Relaxed structures: In7AlP2As6

Hydrostatic pressure was applied to In7AlP2As6. The atoms and the lattice relaxed at each pressure.

In7AlP2As6 (Pm), at 2 GPa, relaxed in PBE (Quantum ESPRESSO):
{"group": "Pm", "cell": {"a": 8.494, "b": 4.243, "c": 11.973, "beta": 90.0}, "sites": [["Al", "1a", 0.2493, 0, 0.1252], ["As", "1a", 0.0134, 0, 0.0057], ["As", "1a", 0.4868, 0, 0.0057], ["As", "1a", 0.4969, 0, 0.5003], ["As", "1b", 0.2471, 0.5, 0.2365], ["As", "1b", 0.7512, 0.5, 0.7528], ["As", "1b", 0.7523, 0.5, 0.2526], ["In", "1a", 0.2448, 0, 0.6279], ["In", "1a", 0.7507, 0, 0.1241], ["In", "1a", 0.7562, 0, 0.6219], ["In", "1b", 0.0064, 0.5, 0.3782], ["In", "1b", 0.0091, 0.5, 0.876], ["In", "1b", 0.4903, 0.5, 0.8743], ["In", "1b", 0.4933, 0.5, 0.3712], ["P", "1a", 0.004, 0, 0.4997], ["P", "1b", 0.2482, 0.5, 0.7477]]}

In7AlP2As6 (Pm), at 4 GPa, relaxed in PBE (Quantum ESPRESSO):
{"group": "Pm", "cell": {"a": 8.412, "b": 4.201, "c": 11.852, "beta": 90.0}, "sites": [["Al", "1a", 0.2493, 0, 0.8745], ["As", "1a", 0.0135, 0, 0.9941], ["As", "1a", 0.4867, 0, 0.9942], ["As", "1a", 0.4969, 0, 0.4996], ["As", "1b", 0.2469, 0.5, 0.7638], ["As", "1b", 0.7511, 0.5, 0.2472], ["As", "1b", 0.7524, 0.5, 0.7473], ["In", "1a", 0.2448, 0, 0.3719], ["In", "1a", 0.7507, 0, 0.8761], ["In", "1a", 0.7563, 0, 0.3783], ["In", "1b", 0.0067, 0.5, 0.6217], ["In", "1b", 0.0089, 0.5, 0.1239], ["In", "1b", 0.4904, 0.5, 0.1256], ["In", "1b", 0.493, 0.5, 0.629], ["P", "1a", 0.0042, 0, 0.5004], ["P", "1b", 0.2482, 0.5, 0.2523]]}

In7AlP2As6 (Pm), at 6 GPa, relaxed in PBE (Quantum ESPRESSO):
{"group": "Pm", "cell": {"a": 8.339, "b": 4.165, "c": 11.746, "beta": 90.0}, "sites": [["Al", "1a", 0.2495, 0, 0.8743], ["As", "1a", 0.0138, 0, 0.994], ["As", "1a", 0.4866, 0, 0.994], ["As", "1a", 0.4968, 0, 0.4996], ["As", "1b", 0.2467, 0.5, 0.7641], ["As", "1b", 0.751, 0.5, 0.2471], ["As", "1b", 0.7525, 0.5, 0.7472], ["In", "1a", 0.2448, 0, 0.3717], ["In", "1a", 0.7508, 0, 0.8763], ["In", "1a", 0.7564, 0, 0.3785], ["In", "1b", 0.0069, 0.5, 0.6217], ["In", "1b", 0.0086, 0.5, 0.1239], ["In", "1b", 0.4904, 0.5, 0.1256], ["In", "1b", 0.4926, 0.5, 0.6291], ["P", "1a", 0.0045, 0, 0.5005], ["P", "1b", 0.2481, 0.5, 0.2523]]}
